Relaxed structures: Hf3TiO8

One point defect at a time was put into Hf3TiO8: Hf vacancy (8-fold site); O interstitial; H interstitial. The perfect cell has 24 atoms. Its lattice was held, and the atoms relaxed.

A neutral Hf vacancy (8-fold site) in Hf3TiO8 (I-42m), 24-atom cell, spin-polarized, relaxed in PBEsol (VASP):
{"group": "Amm2", "cell": {"a": 7.049, "b": 7.049, "c": 10.294}, "sites": [["Hf", "2b", 0.5, 0, 0.0027], ["Hf", "8f", 0.238, 0.2491, 0.2487], ["O", "4c", 0.2359, 0, 0.0918], ["O", "4c", 0.2447, 0, 0.347], ["O", "4c", 0.2969, 0, 0.6123], ["O", "4c", 0.3006, 0, 0.841], ["O", "4d", 0, 0.1896, 0.8816], ["O", "4d", 0, 0.2443, 0.1421], ["O", "4e", 0.5, 0.2031, 0.1647], ["O", "4e", 0.5, 0.2338, 0.4169], ["Ti", "2a", 0, 0, 0.0143], ["Ti", "2b", 0.5, 0, 0.493]]}

A neutral O interstitial in Hf3TiO8 (I-42m), 24-atom cell, relaxed in PBEsol (VASP):
25
Lattice="2.4922 2.4922 -5.147 2.4922 2.4922 5.147 4.9844 -4.9844 0" pbc="T T T"
O 5.829 -0.962 -3.563
O 4.002 1.2 -3.589
Hf 7.383 -0.022 -2.651
Hf 2.482 0.165 -2.655
Hf 5 -2.525 -2.513
O 3.613 -1.232 -1.654
O 6.44 1.479 -1.693
O 6.398 -3.564 -1.51
O 8.555 -1.279 -1.501
O 6.113 -1.163 -1.056
O 3.77 1.249 -1.092
Ti 4.839 -0.034 -0.28
Hf 2.539 -2.351 -0.081
Hf 7.461 -2.451 0.033
O 5.753 1.703 0.656
O 3.981 -1.164 0.864
O 5.985 -3.829 0.993
O 8.876 -1.041 1.021
O 6.144 0.351 1.027
O 3.518 1.455 1.555
O 6.577 -1.647 1.754
Hf 2.463 0.129 2.618
O 3.624 1.42 4.124
O 6.404 -1.174 4.221
Ti 7.46 -2.447 5.072
